Relaxed structures: Mg4La3Sc

The amount of Li in Mg4La3Sc was varied, by putting it in place of one Mg atom (9-fold site) in cells of 32, 16 and 8 atoms. In each cell the atoms and the lattice relaxed.

Mg4La3Sc (P4/mmm), relaxed in HSE06 (VASP):
{"group": "P4/mmm", "cell": {"a": 3.857, "c": 15.789}, "sites": [["La", "1a", 0, 0, 0], ["La", "2g", 0, 0, 0.261], ["Mg", "2h", 0.5, 0.5, 0.1293], ["Mg", "2h", 0.5, 0.5, 0.3958], ["Sc", "1b", 0, 0, 0.5]]}

Li substituting for Mg (9-fold site) in Mg4La3Sc (P4/mmm), 6.25% Li, relaxed in r2SCAN (VASP):
{"group": "I4mm", "cell": {"a": 7.691, "c": 31.627}, "sites": [["La", "8c", 0.247, 0.247, 0.7501], ["La", "8c", 0.2477, 0.2477, 0.3813], ["La", "8c", 0.2489, 0.2489, 0.1186], ["Li", "2a", 0, 0, 0.4495], ["Mg", "2a", 0, 0, 0.0509], ["Mg", "2a", 0, 0, 0.1859], ["Mg", "2a", 0, 0, 0.3138], ["Mg", "2a", 0, 0, 0.5518], ["Mg", "2a", 0, 0, 0.6836], ["Mg", "2a", 0, 0, 0.8169], ["Mg", "2a", 0, 0, 0.948], ["Mg", "4b", 0, 0.5, 0.0512], ["Mg", "4b", 0, 0.5, 0.1849], ["Mg", "4b", 0, 0.5, 0.3153], ["Mg", "4b", 0, 0.5, 0.4487], ["Sc", "8c", 0.2486, 0.2486, 0.9999]]}

Li substituting for Mg (9-fold site) in Mg4La3Sc (P4/mmm), 6.25% Li, relaxed in PBEsol (VASP):
{"group": "I4mm", "cell": {"a": 7.586, "c": 31.0}, "sites": [["La", "8c", 0.248, 0.248, 0.7501], ["La", "8c", 0.2481, 0.2481, 0.3815], ["La", "8c", 0.2496, 0.2496, 0.1185], ["Li", "2a", 0, 0, 0.4484], ["Mg", "2a", 0, 0, 0.0515], ["Mg", "2a", 0, 0, 0.1852], ["Mg", "2a", 0, 0, 0.3143], ["Mg", "2a", 0, 0, 0.552], ["Mg", "2a", 0, 0, 0.6839], ["Mg", "2a", 0, 0, 0.8169], ["Mg", "2a", 0, 0, 0.9477], ["Mg", "4b", 0, 0.5, 0.0518], ["Mg", "4b", 0, 0.5, 0.1846], ["Mg", "4b", 0, 0.5, 0.3156], ["Mg", "4b", 0, 0.5, 0.4481], ["Sc", "8c", 0.2498, 0.2498, 0.9998]]}

Li substituting for Mg (9-fold site) in Mg4La3Sc (P4/mmm), 12.5% Li, relaxed in r2SCAN (VASP):
16
Lattice="-3.8498 3.8498 0 -3.8498 -3.8498 0 0 -3.8498 15.7068" pbc="T T T"
La -3.85 0 0
La 0 0 0
Mg -5.775 -1.925 2.072
Mg -1.925 -1.925 2.074
La -3.85 -3.85 4.15
La -3.85 0 4.15
Mg -5.775 -1.925 6.246
Li -1.925 -1.925 6.23
Sc -3.85 -3.85 7.851
Sc -3.85 0 7.851
Mg -5.775 -1.925 9.462
Mg -1.925 -1.925 9.459
La -3.85 -3.85 11.556
La -3.85 0 11.556
Mg -5.775 -1.925 13.645
Mg -1.925 -1.925 13.645

Li substituting for Mg (9-fold site) in Mg4La3Sc (P4/mmm), 12.5% Li, relaxed in PBEsol (VASP):
16
Lattice="-3.8033 3.8033 0 -3.8033 -3.8033 0 0 -3.8033 15.3706" pbc="T T T"
La -3.803 0 0
La 0 0 0
Mg -5.705 -1.902 2.036
Mg -1.902 -1.902 2.03
La -3.803 -3.803 4.068
La -3.803 0 4.068
Mg -5.705 -1.902 6.087
Li -1.902 -1.902 6.076
Sc -3.803 -3.803 7.678
Sc -3.803 0 7.678
Mg -5.705 -1.902 9.282
Mg -1.902 -1.902 9.274
La -3.803 -3.803 11.31
La -3.803 0 11.31
Mg -5.705 -1.902 13.349
Mg -1.902 -1.902 13.348

Li substituting for Mg (9-fold site) in Mg4La3Sc (P4/mmm), 25% Li, relaxed in r2SCAN (VASP):
8
Lattice="3.8592 0 0 0 3.8592 0 0 0 15.505" pbc="T T T"
La 0 0 0.019
Mg 1.93 1.93 2.074
La 0 0 4.115
Li 1.93 1.93 6.139
Sc 0 0 7.738
Mg 1.93 1.93 9.32
La 0 0 11.393
Mg 1.93 1.93 13.469

Li substituting for Mg (9-fold site) in Mg4La3Sc (P4/mmm), 25% Li, relaxed in PBEsol (VASP):
8
Lattice="3.8007 0 0 0 3.8007 0 0 0 15.231" pbc="T T T"
La 0 0 0.017
Mg 1.9 1.9 2.05
La 0 0 4.063
Li 1.9 1.9 6.009
Sc 0 0 7.586
Mg 1.9 1.9 9.162
La 0 0 11.195
Mg 1.9 1.9 13.228

Li substituting for Mg (9-fold site) in Mg4La3Sc (P4/mmm), 25% Li, relaxed in HSE06 (VASP):
8
Lattice="3.8771 0 0 0 3.8771 0 0 0 15.3916" pbc="T T T"
La 0 0 0.048
Mg 1.939 1.939 2.046
La 0 0 4.052
Li 1.939 1.939 6.063
Sc 0 0 7.687
Mg 1.939 1.939 9.281
La 0 0 11.31
Mg 1.939 1.939 13.385
